Relaxed structures: LiZn2O3

A uniaxial stress strained LiZn2O3 along [010]. Positive strain is tensile. Indices refer to the conventional cell of the ordered crystal (C2/c). On the cubic axes of the simpler crystal in which Li and Zn aren't told apart, [010] is of the type <110>. The atoms and the rest of the lattice relaxed, so that the only stress is the imposed one.

LiZn2O3 (C2/c), relaxed in r2SCAN:
{"group": "C2/c", "cell": {"a": 5.143, "b": 8.837, "c": 9.753, "beta": 99.5}, "sites": [["Li", "4e", 0, 0.2489, 0.25], ["Li", "4e", 0, 0.4173, 0.75], ["O", "8f", 0.1205, 0.2453, 0.622], ["O", "8f", 0.1209, 0.0788, 0.1239], ["O", "8f", 0.1318, 0.4161, 0.1208], ["Zn", "4c", 0.25, 0.25, 0], ["Zn", "4e", 0, 0.0828, 0.75], ["Zn", "8f", 0.2457, 0.4152, 0.5004]]}

LiZn2O3 (C2/c), -0.8% uniaxial strain along [010], relaxed in r2SCAN:
{"group": "C2/c", "cell": {"a": 5.182, "b": 8.768, "c": 9.738, "beta": 98.68}, "sites": [["Li", "4e", 0, 0.2494, 0.25], ["Li", "4e", 0, 0.418, 0.75], ["O", "8f", 0.1222, 0.2454, 0.6221], ["O", "8f", 0.123, 0.0786, 0.1241], ["O", "8f", 0.1334, 0.4157, 0.1204], ["Zn", "4c", 0.25, 0.25, 0], ["Zn", "4e", 0, 0.083, 0.75], ["Zn", "8f", 0.2457, 0.4153, 0.5007]]}

LiZn2O3 (C2/c), -0.8% uniaxial strain along [010], relaxed in PBEsol:
{"group": "C2/c", "cell": {"a": 5.16, "b": 8.784, "c": 9.758, "beta": 99.25}, "sites": [["Li", "4e", 0, 0.2492, 0.25], ["Li", "4e", 0, 0.4176, 0.75], ["O", "8f", 0.1212, 0.2454, 0.6219], ["O", "8f", 0.1218, 0.0789, 0.1243], ["O", "8f", 0.1323, 0.416, 0.1206], ["Zn", "4c", 0.25, 0.25, 0], ["Zn", "4e", 0, 0.083, 0.75], ["Zn", "8f", 0.2467, 0.4155, 0.5005]]}

LiZn2O3 (C2/c), -1.6% uniaxial strain along [010], relaxed in r2SCAN:
{"group": "C2/c", "cell": {"a": 5.223, "b": 8.698, "c": 9.73, "beta": 97.88}, "sites": [["Li", "4e", 0, 0.25, 0.25], ["Li", "4e", 0, 0.4188, 0.75], ["O", "8f", 0.1236, 0.2454, 0.622], ["O", "8f", 0.1249, 0.0785, 0.1243], ["O", "8f", 0.1347, 0.4154, 0.1201], ["Zn", "4c", 0.25, 0.25, 0], ["Zn", "4e", 0, 0.0831, 0.75], ["Zn", "8f", 0.2456, 0.4154, 0.5009]]}

LiZn2O3 (C2/c), -1.6% uniaxial strain along [010], relaxed in PBEsol:
{"group": "C2/c", "cell": {"a": 5.19, "b": 8.713, "c": 9.759, "beta": 98.69}, "sites": [["Li", "4e", 0, 0.2497, 0.25], ["Li", "4e", 0, 0.4181, 0.75], ["O", "8f", 0.1222, 0.2455, 0.622], ["O", "8f", 0.1231, 0.0789, 0.1243], ["O", "8f", 0.1331, 0.4158, 0.1205], ["Zn", "4c", 0.25, 0.25, 0], ["Zn", "4e", 0, 0.083, 0.75], ["Zn", "8f", 0.2466, 0.4156, 0.5006]]}

LiZn2O3 (C2/c), -2.4% uniaxial strain along [010], relaxed in r2SCAN:
{"group": "C2/c", "cell": {"a": 5.26, "b": 8.627, "c": 9.734, "beta": 97.23}, "sites": [["Li", "4e", 0, 0.2506, 0.25], ["Li", "4e", 0, 0.4194, 0.75], ["O", "8f", 0.1243, 0.2453, 0.622], ["O", "8f", 0.1259, 0.0786, 0.1244], ["O", "8f", 0.1353, 0.4153, 0.1199], ["Zn", "4c", 0.25, 0.25, 0], ["Zn", "4e", 0, 0.0831, 0.75], ["Zn", "8f", 0.2455, 0.4155, 0.501]]}

LiZn2O3 (C2/c), -2.4% uniaxial strain along [010], relaxed in PBEsol:
{"group": "C2/c", "cell": {"a": 5.222, "b": 8.642, "c": 9.762, "beta": 98.15}, "sites": [["Li", "4e", 0, 0.2502, 0.25], ["Li", "4e", 0, 0.4187, 0.75], ["O", "8f", 0.1234, 0.2456, 0.6221], ["O", "8f", 0.1244, 0.079, 0.1244], ["O", "8f", 0.1342, 0.4157, 0.1204], ["Zn", "4c", 0.25, 0.25, 0], ["Zn", "4e", 0, 0.0831, 0.75], ["Zn", "8f", 0.2465, 0.4156, 0.5007]]}

LiZn2O3 (C2/c), -2.4% uniaxial strain along [010], other dimensions held, relaxed in r2SCAN:
{"group": "C2/c", "cell": {"a": 5.142, "b": 8.627, "c": 9.754, "beta": 99.54}, "sites": [["Li", "4e", 0, 0.2497, 0.25], ["Li", "4e", 0, 0.4177, 0.75], ["O", "8f", 0.1232, 0.2465, 0.6231], ["O", "8f", 0.1234, 0.0797, 0.1239], ["O", "8f", 0.1328, 0.4161, 0.1217], ["Zn", "4c", 0.25, 0.25, 0], ["Zn", "4e", 0, 0.0828, 0.75], ["Zn", "8f", 0.2453, 0.4151, 0.5]]}

LiZn2O3 (C2/c), -2.4% uniaxial strain along [010], other dimensions held, relaxed in PBEsol:
{"group": "C2/c", "cell": {"a": 5.132, "b": 8.642, "c": 9.763, "beta": 99.77}, "sites": [["Li", "4e", 0, 0.2496, 0.25], ["Li", "4e", 0, 0.4175, 0.75], ["O", "8f", 0.1224, 0.2465, 0.6229], ["O", "8f", 0.1226, 0.08, 0.1241], ["O", "8f", 0.1319, 0.4163, 0.1218], ["Zn", "4c", 0.25, 0.25, 0], ["Zn", "4e", 0, 0.0828, 0.75], ["Zn", "8f", 0.2462, 0.4154, 0.5]]}
